Relaxed structures: HfZr2VTe8

In HfZr2VTe8, every V atom was replaced by Ti, Nb or Sn. Each began in the structure of HfZr2VTe8, and the atoms and the lattice relaxed within its symmetry.

HfZr2VTe8 (P2/m), spin-polarized, relaxed in rVV10:
{"group": "P2/m", "cell": {"a": 6.859, "b": 3.954, "c": 13.35, "beta": 90.03}, "sites": [["Hf", "1h", 0.5, 0.5, 0.5], ["Te", "2m", 0.3247, 0, 0.6305], ["Te", "2m", 0.3328, 0, 0.1375], ["Te", "2n", 0.154, 0.5, 0.3751], ["Te", "2n", 0.1666, 0.5, 0.8634], ["V", "1c", 0, 0, 0.5], ["Zr", "1a", 0, 0, 0], ["Zr", "1e", 0.5, 0.5, 0]]}

HfZr2VTe8 (P2/m), spin-polarized, relaxed in r2SCAN+rVV10:
{"group": "P2/m", "cell": {"a": 6.813, "b": 3.907, "c": 13.317, "beta": 90.02}, "sites": [["Hf", "1h", 0.5, 0.5, 0.5], ["Te", "2m", 0.3259, 0, 0.371], ["Te", "2m", 0.3323, 0, 0.8644], ["Te", "2n", 0.1559, 0.5, 0.6242], ["Te", "2n", 0.1673, 0.5, 0.1349], ["V", "1c", 0, 0, 0.5], ["Zr", "1a", 0, 0, 0], ["Zr", "1e", 0.5, 0.5, 0]]}

HfZr2VTe8 (P2/m), spin-polarized, relaxed in HSE06+D3(BJ):
{"group": "P2/m", "cell": {"a": 6.627, "b": 3.823, "c": 12.765, "beta": 90.09}, "sites": [["Hf", "1h", 0.5, 0.5, 0.5], ["Te", "2m", 0.3254, 0, 0.364], ["Te", "2m", 0.3325, 0, 0.8575], ["Te", "2n", 0.1559, 0.5, 0.6309], ["Te", "2n", 0.1669, 0.5, 0.1412], ["V", "1c", 0, 0, 0.5], ["Zr", "1a", 0, 0, 0], ["Zr", "1e", 0.5, 0.5, 0]]}

HfZr2TiTe8 (P2/m), relaxed in r2SCAN+D3(BJ):
{"group": "P2/m", "cell": {"a": 6.799, "b": 3.932, "c": 13.36, "beta": 90.06}, "sites": [["Hf", "1h", 0.5, 0.5, 0.5], ["Te", "2m", 0.3258, 0, 0.6287], ["Te", "2m", 0.3335, 0, 0.1345], ["Te", "2n", 0.1585, 0.5, 0.3745], ["Te", "2n", 0.1663, 0.5, 0.866], ["Ti", "1c", 0, 0, 0.5], ["Zr", "1a", 0, 0, 0], ["Zr", "1e", 0.5, 0.5, 0]]}

HfZr2TiTe8 (P2/m), relaxed in rVV10:
{"group": "P2/m", "cell": {"a": 6.873, "b": 3.972, "c": 13.4, "beta": 90.07}, "sites": [["Hf", "1h", 0.5, 0.5, 0.5], ["Te", "2m", 0.3258, 0, 0.6306], ["Te", "2m", 0.3334, 0, 0.1364], ["Te", "2n", 0.1585, 0.5, 0.3727], ["Te", "2n", 0.1663, 0.5, 0.8642], ["Ti", "1c", 0, 0, 0.5], ["Zr", "1a", 0, 0, 0], ["Zr", "1e", 0.5, 0.5, 0]]}

HfZr2TiTe8 (P2/m), relaxed in HSE06+D3(BJ):
{"group": "P2/m", "cell": {"a": 6.621, "b": 3.827, "c": 12.771, "beta": 90.06}, "sites": [["Hf", "1h", 0.5, 0.5, 0.5], ["Te", "2m", 0.3243, 0, 0.636], ["Te", "2m", 0.3333, 0, 0.1422], ["Te", "2n", 0.1571, 0.5, 0.3676], ["Te", "2n", 0.1664, 0.5, 0.8588], ["Ti", "1c", 0, 0, 0.5], ["Zr", "1a", 0, 0, 0], ["Zr", "1e", 0.5, 0.5, 0]]}

HfZr2NbTe8 (P2/m), relaxed in rVV10:
{"group": "P2/m", "cell": {"a": 6.826, "b": 3.937, "c": 13.537, "beta": 90.03}, "sites": [["Hf", "1h", 0.5, 0.5, 0.5], ["Nb", "1c", 0, 0, 0.5], ["Te", "2m", 0.3291, 0, 0.6326], ["Te", "2m", 0.3328, 0, 0.1359], ["Te", "2n", 0.1618, 0.5, 0.3686], ["Te", "2n", 0.1669, 0.5, 0.8644], ["Zr", "1a", 0, 0, 0], ["Zr", "1e", 0.5, 0.5, 0]]}

HfZr2NbTe8 (P2/m), relaxed in HSE06+D3(BJ):
{"group": "P2/m", "cell": {"a": 6.554, "b": 3.782, "c": 12.85, "beta": 90.05}, "sites": [["Hf", "1h", 0.5, 0.5, 0.5], ["Nb", "1c", 0, 0, 0.5], ["Te", "2m", 0.3281, 0, 0.6389], ["Te", "2m", 0.3327, 0, 0.1424], ["Te", "2n", 0.161, 0.5, 0.3625], ["Te", "2n", 0.1667, 0.5, 0.8581], ["Zr", "1a", 0, 0, 0], ["Zr", "1e", 0.5, 0.5, 0]]}

HfZr2SnTe8 (P2/m), relaxed in r2SCAN+D3(BJ):
{"group": "P2/m", "cell": {"a": 7.078, "b": 3.979, "c": 13.497, "beta": 90.07}, "sites": [["Hf", "1h", 0.5, 0.5, 0.5], ["Sn", "1c", 0, 0, 0.5], ["Te", "2m", 0.3314, 0, 0.1296], ["Te", "2m", 0.3411, 0, 0.6299], ["Te", "2n", 0.1689, 0.5, 0.8705], ["Te", "2n", 0.1779, 0.5, 0.3702], ["Zr", "1a", 0, 0, 0], ["Zr", "1e", 0.5, 0.5, 0]]}

HfZr2SnTe8 (P2/m), relaxed in rVV10:
{"group": "P2/m", "cell": {"a": 7.204, "b": 4.021, "c": 13.43, "beta": 90.33}, "sites": [["Hf", "1h", 0.5, 0.5, 0.5], ["Sn", "1c", 0, 0, 0.5], ["Te", "2m", 0.3318, 0, 0.1317], ["Te", "2m", 0.345, 0, 0.6331], ["Te", "2n", 0.1685, 0.5, 0.8682], ["Te", "2n", 0.183, 0.5, 0.3657], ["Zr", "1a", 0, 0, 0], ["Zr", "1e", 0.5, 0.5, 0]]}

HfZr2SnTe8 (P2/m), relaxed in r2SCAN+rVV10:
{"group": "P2/m", "cell": {"a": 7.082, "b": 3.981, "c": 13.502, "beta": 90.08}, "sites": [["Hf", "1h", 0.5, 0.5, 0.5], ["Sn", "1c", 0, 0, 0.5], ["Te", "2m", 0.3315, 0, 0.1298], ["Te", "2m", 0.3413, 0, 0.6299], ["Te", "2n", 0.1689, 0.5, 0.8704], ["Te", "2n", 0.1781, 0.5, 0.3702], ["Zr", "1a", 0, 0, 0], ["Zr", "1e", 0.5, 0.5, 0]]}

HfZr2SnTe8 (P2/m), relaxed in HSE06+D3(BJ):
{"group": "P2/m", "cell": {"a": 6.925, "b": 3.896, "c": 12.833, "beta": 90.03}, "sites": [["Hf", "1h", 0.5, 0.5, 0.5], ["Sn", "1c", 0, 0, 0.5], ["Te", "2m", 0.3312, 0, 0.1372], ["Te", "2m", 0.3404, 0, 0.6374], ["Te", "2n", 0.1693, 0.5, 0.8632], ["Te", "2n", 0.1761, 0.5, 0.3633], ["Zr", "1a", 0, 0, 0], ["Zr", "1e", 0.5, 0.5, 0]]}
